Tetragonal NiAgIn from first principles

This crystal was derived from AuAgIn (I4mm; itself made from In by substitution) by replacing Au by Ni.

Method
VASP relaxed the cell in PBEsol, with PBE PAW potentials (Ni, Ag, In_d), a 450 eV cutoff, Gaussian smearing of 0.1 eV. A copy was also relaxed with the machine-learned potential SevenNet-0.

Computing times, on virtual CPUs of a shared server
Method | k-points | One run
PBEsol (VASP) | 10×10×10 | not given
MS2 (GPAW) | 10×10×10 | 22 min on 2 CPUs
SevenNet-0 | n/a | under 1 s on 1 CPU
One run is the wall time to compute the 3-atom cell from scratch, at fixed geometry with those k-points, plus any analysis of its bands, orbitals and charges, which differs between methods.

The properties listed below are for a state with no moment on Ni. The plasma energy is the unscreened one, from the bands' slopes on the Fermi surface, which was sampled on a fine grid of its own, and not on the k-mesh. It is not the plasmon's energy, which is shifted by transitions between bands. Among metals that have been measured, Drude fits to optical data mostly come within 10% of such values for simple and noble metals. They are up to about 40% lower for transition metals and their compounds, and lower still for strongly correlated ones. The mean over directions is a root mean square. The product ρλ of resistivity and mean free path follows from the Fermi surface alone, which was sampled on a fine grid of its own, and not on the k-mesh. It assumes one mean free path λ for all electrons, and gives neither ρ nor λ by itself. The smaller it is, the less resistivity a thin film's or wire's surfaces add. As a guide to real films it is rough: among metals that have been measured, fits to resistivity against thickness match it for some, and are larger for most, at times tenfold. The mean over directions is a harmonic one.

Structure
The crystal is tetragonal (I4mm). Its primitive cell in extended XYZ format, in Å:
3
Lattice="-3.1945 0 0 0 3.1945 0 1.5972 -1.5972 -4.613" pbc="T T T"
Ag -1.597 1.597 -1.622
In -1.597 1.597 -4.481
Ni 0 0 -3.123

Properties
Property | Method and value
Formation energy (eV/atom) | PBEsol gives 0.013, SevenNet-0 gives 0.008
Volume per atom (Å³) | PBEsol gives 15.69, SevenNet-0 gives 16.58
Drude plasma energy (mean over directions), in eV | PBEsol gives 6.71
Resistivity times mean free path, ρλ (mean over directions), in 10⁻¹⁶ Ω m² | PBEsol gives 8.49

It has no band gap in PBEsol, and the states at the Fermi level are mainly Ni d.

Stability
At 0 K, PBEsol finds no imaginary vibration at the zone centre, though SevenNet-0 finds a vibration that is very soft or unstable.